Relaxed structures: Eu3Sb5O12

In Eu3Sb5O12, every Eu atom was replaced by La or Lu. Each began in the structure of Eu3Sb5O12, and the atoms and the lattice relaxed within its symmetry.

La3Sb5O12 (I-43m), relaxed in PBEsol:
{"group": "I-43m", "cell": {"a": 11.106}, "sites": [["La", "12d", 0, 0.25, 0.5], ["O", "24g", 0.0989, 0.0989, 0.6124], ["O", "24g", 0.1368, 0.1368, 0.3327], ["Sb", "8c", 0.2478, 0.2478, 0.7522], ["Sb", "12e", 0, 0, 0.2782]]}

Lu3Sb5O12 (I-43m), relaxed in PBEsol:
{"group": "I-43m", "cell": {"a": 10.616}, "sites": [["Lu", "12d", 0, 0.25, 0.5], ["O", "24g", 0.1024, 0.3975, 0.3975], ["O", "24g", 0.1392, 0.1392, 0.3427], ["Sb", "8c", 0.2393, 0.2393, 0.7607], ["Sb", "12e", 0, 0, 0.2809]]}

Lu3Sb5O12 (I-43m), held on the lattice of Eu3Sb5O12, relaxed in PBEsol:
{"group": "I-43m", "cell": {"a": 10.836}, "sites": [["Lu", "12d", 0, 0.25, 0.5], ["O", "24g", 0.0977, 0.3984, 0.3984], ["O", "24g", 0.1393, 0.1393, 0.3429], ["Sb", "8c", 0.2429, 0.2429, 0.7571], ["Sb", "12e", 0, 0, 0.289]]}
